Relaxed structures: MnCdTe2

Hydrostatic pressure was applied to MnCdTe2. The atoms and the lattice relaxed at each pressure.

MnCdTe2 (R3m), at 0.5 GPa, spin-polarized, not the ground state, relaxed in PBEsol (VASP):
{"group": "R3m", "cell": {"a": 4.507, "c": 21.762}, "sites": [["Cd", "3a", 0, 0, 0.9989], ["Mn", "3a", 0, 0, 0.5018], ["Te", "3a", 0, 0, 0.379], ["Te", "3a", 0, 0, 0.8702]]}

MnCdTe2 (R3m), at 1 GPa, spin-polarized, not the ground state, relaxed in PBEsol (VASP):
{"group": "R3m", "cell": {"a": 4.492, "c": 21.668}, "sites": [["Cd", "3a", 0, 0, 0.0011], ["Mn", "3a", 0, 0, 0.498], ["Te", "3a", 0, 0, 0.1299], ["Te", "3a", 0, 0, 0.6209]]}

MnCdTe2 (R3m), at 2 GPa, spin-polarized, not the ground state, relaxed in PBEsol (VASP):
{"group": "R3m", "cell": {"a": 4.464, "c": 21.484}, "sites": [["Cd", "3a", 0, 0, 0.9988], ["Mn", "3a", 0, 0, 0.5023], ["Te", "3a", 0, 0, 0.3791], ["Te", "3a", 0, 0, 0.8698]]}
